Hf2ZrSi3O12 (P1)

Hf2ZrSi3O12 was built from SnSiO4 (P2; itself made from SiO2 by substitution) by replacing Sn by Hf, then replacing 33.3% of the Hf by Zr in an ordered pattern.

Method
Structure relaxed by PBEsol in our DFT code. Also run on that structure: the hybrid HSE06@PBE (GPAW). Relaxed separately: the machine-learned potential SevenNet-0.

Computing times, on virtual CPUs of a shared Intel Xeon (Granite Rapids) server
Method | k-points | One run
PBEsol (our DFT code) | 4×4×2 | 2.7 min on 1 CPU
HSE06@PBE (GPAW) | 2×2×1 | not given
SevenNet-0 | n/a | under 1 s on 1 CPU
One run is the wall time to compute the 18-atom cell from scratch, at fixed geometry with those k-points, plus any analysis of its bands, orbitals and charges, which differs between methods.

Properties
Method | Band gap (eV) | Formation energy (eV/atom) | Volume per atom (Å³) | Bulk modulus (GPa)
PBEsol | 4.73 | −3.027 | 15.53 | n/a
HSE06@PBE | 6.48 | n/a | n/a | n/a
SevenNet-0 | n/a | −3.045 | 16.28 | 48

In PBEsol the gap is direct; the valence edge is mainly O p. PBEsol in the program VASP has no result, as its relaxation didn't settle in 14 steps. r2SCAN in our DFT code has no result, as its relaxation didn't settle in 14 steps.

Stability
At 0 K, SevenNet-0 finds no imaginary vibration in a supercell of 72 atoms.

Structure
The crystal is triclinic (P1). Its primitive cell in fractional coordinates:
a, b, c = 5.858, 5.585, 8.698 Å; α, β, γ = 89.56°, 100.75°, 89.47°
O 0.0352 0.8114 0.677
O 0.7165 0.1985 0.5068
O 0.4324 0.9929 0.8135
O 0.8763 0.3156 0.8528
O 0.4201 0.5447 0.7222
O 0.2063 0.6478 0.958
O 0.1243 0.312 0.1502
O 0.7917 0.6496 0.0425
O 0.5683 0.5536 0.2752
O 0.964 0.7937 0.3256
O 0.5768 0.0036 0.1881
O 0.2848 0.1901 0.489
Si 0.2781 0.7496 0.7986
Si 0 0.4755 0.0012
Si 0.7207 0.7503 0.202
Zr 0.5805 0.2451 0.7084
Hf 0.4243 0.2501 0.2932
Hf 0.9995 0.0158 0.4957